Crystal record: AlInCO (P3m1)

This crystal was built from Ga2CO (P3m1; itself made from InN by substitution) by replacing Ga by In, then replacing 50% of the In by Al in an ordered pattern.

Method
PBEsol: plane-wave DFT, gave the structure
MACE-MPA-0: machine-learned potential, relaxed for itself

Computing times, on virtual CPUs of a shared Intel Xeon (Granite Rapids) server
Method | k-points | One run
PBEsol | 13×13×7 | 40 s on 1 CPU
MACE-MPA-0 | n/a | under 1 s on 1 CPU
One run is the wall time to compute the 4-atom cell from scratch, at fixed geometry with those k-points, plus any analysis of its bands, orbitals and charges, which differs between methods.

The density of states is a broadened average over interpolated bands, and can be 20% or more from the value at the Fermi level itself. PBEsol: This metal's shear constants change too much with the k-mesh or smearing to give. The formation energy's elemental references include diamond-cubic C. The Fermi velocity is from interpolated bands, which at times puts it 10 to 20% too low.

Structure
The crystal is trigonal (P3m1). Its primitive cell in POSCAR format:
AlInCO
1.0
3.4727 0 0
-1.7364 3.0075 0
0 0 5.4153
C O Al In
1 1 1 1
Direct
0 0 0.8634
0.6667 0.3333 0.4111
0 0 0.5101
0.6667 0.3333 0.9754

Properties
Property | PBEsol | MACE-MPA-0
Formation energy (eV/atom) | −0.425 | −0.515
Volume per atom (Å³) | 14.14 | 14.84
Bulk modulus (GPa) | 116 | n/a
Density of states at E_F (states/eV per atom) | 0.18 | n/a
Highest phonon at Γ (cm⁻¹) | 690 | 687
Mean Fermi velocity (10⁵ m/s) | 4.0 | n/a

It has no band gap in PBEsol. With 17×17×10 k-points in place of 13×13×7, PBEsol gives a mean Fermi velocity of 4.6 × 10⁵ m/s.

Stability
At 0 K, PBEsol finds no imaginary vibration at the zone centre, though MACE-MPA-0 finds it unstable, with imaginary vibration at the zone centre (down to 48i cm⁻¹).